Relaxed structures: Rb2PtCl6

In Rb2PtCl6, one Rb atom in 8 was replaced by Cs or Ba. All runs used one cell of 36 atoms, in which the atoms and the lattice relaxed.

Cs substituting for Rb in Rb2PtCl6 (Fm-3m), 1 in 8, relaxed in PBEsol (VASP):
{"group": "P-43m", "cell": {"a": 9.925}, "sites": [["Cl", "12i", 0.0179, 0.253, 0.747], ["Cl", "12i", 0.2514, 0.2514, 0.5146], ["Cs", "1a", 0, 0, 0], ["Pt", "4e", 0.2518, 0.2518, 0.7482], ["Rb", "1b", 0.5, 0.5, 0.5], ["Rb", "3c", 0, 0.5, 0.5], ["Rb", "3d", 0, 0, 0.5]]}

Ba substituting for Rb in Rb2PtCl6 (Fm-3m), 1 in 8, spin-polarized, relaxed in PBEsol (VASP):
{"group": "P-43m", "cell": {"a": 9.795}, "sites": [["Ba", "1a", 0, 0, 0], ["Cl", "12i", 0.007, 0.2421, 0.7579], ["Cl", "12i", 0.2465, 0.2465, 0.5159], ["Pt", "4e", 0.2458, 0.2458, 0.7542], ["Rb", "1b", 0.5, 0.5, 0.5], ["Rb", "3c", 0, 0.5, 0.5], ["Rb", "3d", 0, 0, 0.5]]}
